Ba2VOsO6 (P-3m1)

The starting structure is that of Ba2NiOsO6 (C2/m), with Ni replaced by V.

VASP relaxed the atoms and the lattice in PBE+U, with PBE PAW potentials (O, V_pv, Ba_sv_GW, Os), a 520 eV cutoff, Gaussian smearing of 0.05 eV, U = 3.25 eV on V d and 5×5×2 k-points along the computed cell's own vectors. The spins are collinear and spin–orbit coupling is left out, so no moment has an orbital part. An atom's moment is the part within a sphere round it, so the atoms' moments needn't add up to the cell's. In a test, such moments on V to Ni lay typically 0.2 to 0.4 μB from measured ordered moments. In a test, a search of spin orders like the one below ended with antiparallel spins for three in four known antiferromagnets, and with parallel ones for seven in eight ferromagnets.

Computing times, on virtual CPUs of a shared Intel Xeon server
Method | k-points | Work | Runs | Total CPU time
PBE+U (VASP) | 5×5×2 | 1 cell of 30 atoms, relaxed | 7 | 20 h
A total includes any relaxation, mostly from another method's geometry, and further runs for band edges, spin states, other properties or references, whose cells and meshes can differ.

The PBE+U formation energy is against the pure elements, each relaxed by the same method but with no U on V. It includes the fitted corrections of Wang et al. (2021) that the Materials Project uses: −0.687 eV for each O and −1.700 eV for each V. In a test on known compounds, such values lay typically 0.05 eV per atom from measured enthalpies, and over 0.18 in one case of ten. It doesn't show whether the crystal is stable against other compounds.

The crystal is trigonal (P-3m1). Its 30-atom cell in JSON:
{"lattice_angstrom": [[5.0038, -2.8889, 0.005], [5.0038, 2.8889, 0.005], [-0.0141, 0.0, 14.2333]], "species": ["O", "O", "O", "O", "O", "O", "O", "O", "O", "O", "O", "O", "O", "O", "O", "O", "O", "O", "V", "V", "V", "Ba", "Ba", "Ba", "Ba", "Ba", "Ba", "Os", "Os", "Os"], "fractional": [[0.515, 0.9699, 0.7477], [0.515, 0.515, 0.7477], [0.9699, 0.515, 0.7477], [0.0301, 0.485, 0.2523], [0.485, 0.485, 0.2523], [0.485, 0.0301, 0.2523], [0.8333, 0.3333, 0.5791], [0.8333, 0.8333, 0.5791], [0.3333, 0.8333, 0.5791], [0.6667, 0.1667, 0.4209], [0.1667, 0.1667, 0.4209], [0.1667, 0.6667, 0.4209], [0.8366, 0.3268, 0.92], [0.8366, 0.8366, 0.92], [0.3268, 0.8366, 0.92], [0.6732, 0.1634, 0.08], [0.1634, 0.1634, 0.08], [0.1634, 0.6732, 0.08], [0.0, 0.0, 0.5], [0.3333, 0.3333, 0.1532], [0.6667, 0.6667, 0.8468], [0.0, 0.0, 0.7492], [0.0, 0.0, 0.2508], [0.3333, 0.3333, 0.5926], [0.6667, 0.6667, 0.4074], [0.3333, 0.3333, 0.9042], [0.6667, 0.6667, 0.0958], [0.0, 0.0, 0.0], [0.3333, 0.3333, 0.3445], [0.6667, 0.6667, 0.6555]]}

Spin moments in μB, in the same order of atoms:
PBE+U: 0.09 0.09 0.09 0.09 0.09 0.09 0.14 0.14 0.14 0.14 0.14 0.14 0.10 0.10 0.10 0.10 0.10 0.10 −1.55 −1.66 −1.66 0.01 0.01 0.00 0.00 0.00 0.00 1.72 1.56 1.56

Property | Method and value
Net spin moment of the 30-atom cell | PBE+U gives 2.35 μB
Formation energy | PBE+U gives −2.546 eV/atom
Volume | PBE+U gives 13.72 Å³ per atom

In PBE+U the state given has antiparallel spins that don't cancel, and no gap or one of under 0.1 eV. Its spins started with sizes of 3 μB on V and 1 μB on Os. The crystal was first relaxed from a start with parallel spins, and two other patterns of signs were then tried at that geometry. The first state is the one given. The nearest other had antiparallel spins that don't cancel, with a net moment of 3.87 μB for this cell, and lay 111 meV per atom of Os or V above it. An order that wasn't tried may lie lower. The relaxation kept the symmetry of the atoms and their starting spins. Any distortions of under 0.02 Å were then averaged out. The crystal started in the space group C2/m and ended in P-3m1.